Relaxed structures: Nb4CN3

The amount of B in Nb4CN3 was varied, by putting it in place of one N atom (site 2 of 2) in cells of 32 and 16 atoms. In each cell the atoms and the lattice relaxed.

Nb4CN3 (Cmmm), relaxed in PBEsol (VASP):
{"group": "Cmmm", "cell": {"a": 6.233, "b": 8.8, "c": 3.107}, "sites": [["C", "2d", 0, 0, 0.5], ["N", "2c", 0, 0.5, 0.5], ["N", "4e", 0.25, 0.25, 0], ["Nb", "4g", 0.24, 0, 0], ["Nb", "4j", 0, 0.2439, 0.5]]}

B substituting for N (site 2 of 2) in Nb4CN3 (Cmmm), 8.33% B, relaxed in PBEsol (VASP):
{"group": "Immm", "cell": {"a": 6.234, "b": 8.842, "c": 12.481}, "sites": [["B", "2d", 0, 0.5, 0], ["C", "2a", 0, 0, 0], ["C", "2c", 0, 0, 0.5], ["C", "4i", 0, 0, 0.2509], ["N", "2b", 0, 0.5, 0.5], ["N", "4j", 0, 0.5, 0.2531], ["N", "16o", 0.244, 0.2514, 0.3748], ["Nb", "4g", 0, 0.2481, 0], ["Nb", "4h", 0, 0.2383, 0.5], ["Nb", "8l", 0, 0.2399, 0.2452], ["Nb", "8m", 0.237, 0, 0.1235], ["Nb", "8m", 0.2461, 0, 0.3756]]}

B substituting for N (site 2 of 2) in Nb4CN3 (Cmmm), 16.7% B, relaxed in PBEsol (VASP):
{"group": "Immm", "cell": {"a": 6.247, "b": 6.249, "c": 8.859}, "sites": [["B", "2d", 0, 0.5, 0], ["C", "2a", 0, 0, 0], ["C", "2b", 0, 0.5, 0.5], ["N", "2c", 0, 0, 0.5], ["N", "8k", 0.25, 0.25, 0.25], ["Nb", "4i", 0, 0, 0.2411], ["Nb", "4j", 0, 0.5, 0.2515], ["Nb", "8n", 0.2485, 0.2443, 0]]}

B substituting for N (site 2 of 2) in Nb4CN3 (Cmmm), 16.7% B, relaxed in r2SCAN (VASP):
{"group": "Immm", "cell": {"a": 6.295, "b": 6.296, "c": 8.927}, "sites": [["B", "2c", 0, 0, 0.5], ["C", "2a", 0, 0, 0], ["C", "2d", 0, 0.5, 0], ["N", "2b", 0, 0.5, 0.5], ["N", "8k", 0.25, 0.25, 0.25], ["Nb", "4i", 0, 0, 0.2514], ["Nb", "4j", 0, 0.5, 0.2382], ["Nb", "8n", 0.2442, 0.2546, 0]]}
